Relaxed structures: FeCo2Ga

In FeCo2Ga, one Ga atom in 8 was replaced by Ti or Nb. All runs used one cell of 32 atoms, in which the atoms and the lattice relaxed.

Ti substituting for Ga in FeCo2Ga (Fm-3m), 1 in 8, spin-polarized, relaxed in r2SCAN (doubtful):
{"group": "Fm-3m", "cell": {"a": 11.38}, "sites": [["Co", "32f", 0.1246, 0.1246, 0.3754], ["Co", "32f", 0.1252, 0.1252, 0.1252], ["Fe", "8c", 0.25, 0.25, 0.25], ["Fe", "24e", 0, 0, 0.2478], ["Ga", "4a", 0, 0, 0], ["Ga", "24d", 0, 0.25, 0.25], ["Ti", "4b", 0, 0, 0.5]]}

Ti substituting for Ga in FeCo2Ga (Fm-3m), 1 in 8, spin-polarized, relaxed in PBEsol:
{"group": "Fm-3m", "cell": {"a": 11.301}, "sites": [["Co", "32f", 0.1246, 0.1246, 0.3754], ["Co", "32f", 0.1253, 0.1253, 0.1253], ["Fe", "8c", 0.25, 0.25, 0.25], ["Fe", "24e", 0, 0, 0.2482], ["Ga", "4a", 0, 0, 0], ["Ga", "24d", 0, 0.25, 0.25], ["Ti", "4b", 0, 0, 0.5]]}

Ti substituting for Ga in FeCo2Ga (Fm-3m), 1 in 8, spin-polarized, relaxed in r2SCAN+rVV10 (doubtful):
{"group": "Fm-3m", "cell": {"a": 11.343}, "sites": [["Co", "32f", 0.1246, 0.1246, 0.3754], ["Co", "32f", 0.1252, 0.1252, 0.1252], ["Fe", "8c", 0.25, 0.25, 0.25], ["Fe", "24e", 0, 0, 0.2478], ["Ga", "4a", 0, 0, 0], ["Ga", "24d", 0, 0.25, 0.25], ["Ti", "4b", 0, 0, 0.5]]}

Nb substituting for Ga in FeCo2Ga (Fm-3m), 1 in 8, spin-polarized, relaxed in r2SCAN:
{"group": "Fm-3m", "cell": {"a": 11.419}, "sites": [["Co", "32f", 0.1253, 0.1253, 0.1253], ["Co", "32f", 0.1256, 0.1256, 0.3744], ["Fe", "8c", 0.25, 0.25, 0.25], ["Fe", "24e", 0, 0, 0.2461], ["Ga", "4a", 0, 0, 0], ["Ga", "24d", 0, 0.25, 0.25], ["Nb", "4b", 0, 0, 0.5]]}

Nb substituting for Ga in FeCo2Ga (Fm-3m), 1 in 8, spin-polarized, relaxed in PBEsol:
{"group": "Fm-3m", "cell": {"a": 11.337}, "sites": [["Co", "32f", 0.1253, 0.1253, 0.1253], ["Co", "32f", 0.1259, 0.1259, 0.3741], ["Fe", "8c", 0.25, 0.25, 0.25], ["Fe", "24e", 0, 0, 0.2469], ["Ga", "4a", 0, 0, 0], ["Ga", "24d", 0, 0.25, 0.25], ["Nb", "4b", 0, 0, 0.5]]}

Nb substituting for Ga in FeCo2Ga (Fm-3m), 1 in 8, spin-polarized, relaxed in r2SCAN+rVV10:
{"group": "Fm-3m", "cell": {"a": 11.382}, "sites": [["Co", "32f", 0.1253, 0.1253, 0.1253], ["Co", "32f", 0.1256, 0.1256, 0.3744], ["Fe", "8c", 0.25, 0.25, 0.25], ["Fe", "24e", 0, 0, 0.2461], ["Ga", "4a", 0, 0, 0], ["Ga", "24d", 0, 0.25, 0.25], ["Nb", "4b", 0, 0, 0.5]]}
